Monoclinic In2BPAs2 from first principles

In2BPAs2 was modelled from In2GaPAs2 (Pm; itself made from InAs by substitution) by replacing Ga by B.

Method
We optimised the atoms and lattice with plane-wave r2SCAN in VASP, keeping the symmetry. For comparison we relaxed it with PBEsol (VASP) and the machine-learned potential PET-OMAD-S.

Computing times, on virtual CPUs of a shared AMD EPYC server
Method | k-points | One run
r2SCAN (VASP) | 4×7×3 | 2.6 min on 6 CPUs
PBEsol (VASP) | 4×7×3 | 3.1 min on 2 CPUs
r2SCAN+rVV10 (VASP) | 4×7×3 | 6.3 min on 4 CPUs
HSE06 (VASP) | 4×8×4 | 47 min on 16 CPUs
PET-OMAD-S | n/a | under 1 s on 1 CPU
One run is the wall time to compute the 12-atom cell from scratch, at fixed geometry with those k-points, plus any analysis of its bands, orbitals and charges, which differs between methods. HSE06 (VASP) takes its exact exchange from every second k-point along each axis.

An atom moved by 1.3 Å as the cell relaxed, so its bonds may not be those that it was built with. The formation energy's elemental references include orthorhombic P. Optical values are for the mean permittivity over polarisations, from direct transitions, broadened by 0.1 eV or more, and lack excitons, local fields and phonons. They have a k-mesh of their own (6×10×4), which can leave them a few per cent off. Free electrons have Gaussian fillings of 0.2 eV here, and an assumed damping of 0.1 eV. In tests on known metals, the reflectance of orange or red light was typically 5 points off, but up to 30 in coloured ones such as copper and gold. In tests on known crystals, the index and extinction at 193 nm were typically 0.1 off, and at times 0.6. The density of states is a broadened average over interpolated bands, and can be 20% or more from the value at the Fermi level itself.

Structure
The crystal is monoclinic (Pm). Its primitive cell in extended XYZ format, in Å:
12
Lattice="7.6004 0 -0.2128 0 3.864 0 -0.2844 0 9.183" pbc="T T T"
P 6.529 0 7.794
P 1.489 1.932 6.622
B 3.439 1.932 6.998
B 0.773 0 7.427
As 6.422 1.932 2.839
As 4.473 0 6.377
As 3.541 1.932 9.037
As 2.425 0 2.939
In 6.361 1.932 0.215
In 4.928 0 3.726
In 2.175 0 0.325
In 1.2 1.932 4.113

Stability
At 0 K, PET-OMAD-S finds no imaginary vibration in a supercell of 24 atoms.

Properties
Property | r2SCAN | PBEsol | PET-OMAD-S
Formation energy (eV/atom) | −0.031 | 0.083 | 0.077
Volume per atom (Å³) | 22.45 | 22.00 | 21.88
Reflectance at 589 nm (%) | 38.9 | 42.7 | n/a
Refractive index at 589 nm | 3.85 | 4.02 | n/a
Extinction coefficient at 193 nm | 2.43 | 2.40 | n/a
Bulk modulus (GPa) | n/a | n/a | 60
Density of states within 0.4 eV of E_F (states/eV per atom) | 0.07 | 0.14 | n/a

It has no band gap in r2SCAN. It has none in HSE06 either.